Crystal record: LiYF4 (P4/mmm)

This crystal was derived from NaYF4 (P4/mmm) by replacing Na by Li.

Method
r2SCAN: meta-GGA DFT (VASP), gave the structure
G0W0@r2SCAN: many-body GW (VASP), at the r2SCAN geometry
PBEsol: plane-wave DFT (VASP), relaxed for itself
PET-MAD-S 1.6: machine-learned potential, relaxed for itself

Computing times, on virtual CPUs of a shared Intel Xeon server
Method | k-points | One run
r2SCAN (VASP) | 7×7×5 | not given
PBEsol (VASP) | 7×7×5 | not given
TPSS (Quantum ESPRESSO) | 7×7×5 | 3.3 min on 1 CPU
TASK (VASP) | 7×7×5 | not given
CAM-B3LYP (VASP) | 4×4×3 | not given
HSE06 (Quantum ESPRESSO) | 4×4×3 | 2.2 min on 8 CPUs
G0W0@r2SCAN (VASP) | 4×4×3 | not given
evGW0@PBEsol (VASP) | 4×4×3 | not given
G0W0+BSE (VASP) | 5×5×4 | not given
PET-MAD-S 1.6 | n/a | under 1 s on 1 CPU
One run is the wall time to compute the 6-atom cell from scratch, at fixed geometry with those k-points, plus any analysis of its bands, orbitals and charges, which differs between methods. The time of a method with +BSE in its name includes its semilocal bands and screening, but not the run whose gap it borrows.

A machine-learned potential finds that this structure, once disturbed, distorts and gains at least 73 meV per atom. The G0W0@r2SCAN gap is rough, as its basis and k-mesh aren't fully converged.

Structure
data_LiYF4
_symmetry_space_group_name_H-M 'P4/mmm'
_symmetry_Int_Tables_number 123
_cell_length_a 3.734
_cell_length_b 3.734
_cell_length_c 5.181
_cell_angle_alpha 90
_cell_angle_beta 90
_cell_angle_gamma 90
loop_
_atom_site_label
_atom_site_fract_x
_atom_site_fract_y
_atom_site_fract_z
F1 0 0.5 0.2532
Li1 0 0 0
Y1 0.5 0.5 0.5

Li has 8 F at 2.28 Å; Y has 8 F at 2.26 Å.

Properties
Property | r2SCAN | G0W0@r2SCAN | PBEsol | PET-MAD-S 1.6
Band gap (eV) | 7.73 | 11.09 | 7.00 | n/a
Formation energy (eV/atom) | −3.995 | n/a | −3.712 | −3.989
Volume per atom (Å³) | 12.04 | n/a | 11.96 | 12.08
Harmonic-mean hole mass (m_e) | 2.39 | n/a | 2.37 | n/a
Mean electronic permittivity | n/a | n/a | 2.37 | n/a
Highest TO phonon at Γ (cm⁻¹) | n/a | n/a | 430 | 436

In r2SCAN the valence edge is mainly F p. The self-consistent evGW0@PBEsol in the program VASP gives a band gap of 11.42 eV. Excitons were added by the Bethe-Salpeter equation (G0W0+BSE, in VASP), on PBEsol bands moved rigidly to the gap of G0W0@r2SCAN. In tests, such excitons' binding energies lay up to 35% above those of published calculations. The ions are held still. In a polar crystal their screening weakens the real binding, at times severalfold if it is well under 1 eV. The equation's k-mesh and limited bands can put its refractive index 5% off, or 10% near the absorption edge. Too narrow a borrowed gap puts the excitons too low by as much, and an index too high. In G0W0+BSE, the lowest direct exciton's binding energy is 1.93 eV, the lowest bright exciton's energy is 9.68 eV and the mean refractive index at 589 nm is 1.53. The binding energy counts from the smallest direct gap, and that exciton is dark or weak.

Experiment
A sample of this composition has been made, with a cell that fits I41/a (Du et al., 2009).

Stability
At 0 K, PBEsol finds it unstable against strain.